Relaxed structures: GeSiCSn

One point defect at a time was put into GeSiCSn: Sn vacancy (site 1 of 3); Sn vacancy (site 2 of 3). The perfect cell has 36 atoms. Its lattice was held, and the atoms relaxed.

GeSiCSn (P3m1), relaxed in PBEsol (VASP):
{"group": "P3m1", "cell": {"a": 3.687, "c": 18.683}, "sites": [["C", "1a", 0, 0, 0.3861], ["C", "1a", 0, 0, 0.8922], ["C", "1c", "2/3", "1/3", 0.0191], ["Ge", "1b", "1/3", "2/3", 0.2091], ["Ge", "1b", "1/3", "2/3", 0.5389], ["Ge", "1c", "2/3", "1/3", 0.7139], ["Si", "1a", 0, 0, 0.4885], ["Si", "1a", 0, 0, 0.9926], ["Si", "1b", "1/3", "2/3", 0.6656], ["Sn", "1b", "1/3", "2/3", 0.3494], ["Sn", "1c", "2/3", "1/3", 0.1358], ["Sn", "1c", "2/3", "1/3", 0.8552]]}

A neutral Sn vacancy (site 1 of 3) in GeSiCSn (P3m1), 36-atom cell, relaxed in PBEsol (VASP):
{"group": "P31m", "cell": {"a": 6.387, "c": 18.683}, "sites": [["C", "1a", 0, 0, 0.9889], ["C", "2b", "1/3", "2/3", 0.9793], ["C", "3c", 0, 0.5933, 0.1068], ["C", "3c", 0, 0.6653, 0.6134], ["Ge", "1a", 0, 0, 0.2533], ["Ge", "2b", "1/3", "2/3", 0.2924], ["Ge", "3c", 0, 0.3226, 0.7911], ["Ge", "3c", 0, 0.3304, 0.4586], ["Si", "3c", 0, 0.3001, 0.3314], ["Si", "3c", 0, 0.6505, 0.0126], ["Si", "3c", 0, 0.6654, 0.5111], ["Sn", "1a", 0, 0, 0.873], ["Sn", "2b", "1/3", "2/3", 0.1523], ["Sn", "2b", "1/3", "2/3", 0.8634], ["Sn", "3c", 0, 0.3324, 0.6505]]}

A neutral Sn vacancy (site 2 of 3) in GeSiCSn (P3m1), 36-atom cell, relaxed in PBEsol (VASP):
{"group": "P31m", "cell": {"a": 6.387, "c": 18.683}, "sites": [["C", "3c", 0, 0.3191, 0.6207], ["C", "3c", 0, 0.3338, 0.1102], ["C", "3c", 0, 0.6743, 0.9808], ["Ge", "1a", 0, 0, 0.4648], ["Ge", "1a", 0, 0, 0.6691], ["Ge", "2b", "1/3", "2/3", 0.4667], ["Ge", "2b", "1/3", "2/3", 0.7981], ["Ge", "3c", 0, 0.6657, 0.2894], ["Si", "1a", 0, 0, 0.3379], ["Si", "2b", "1/3", "2/3", 0.3393], ["Si", "3c", 0, 0.3275, 0.0091], ["Si", "3c", 0, 0.3298, 0.5201], ["Sn", "2b", "1/3", "2/3", 0.6557], ["Sn", "3c", 0, 0.6665, 0.1477], ["Sn", "3c", 0, 0.7252, 0.8617]]}
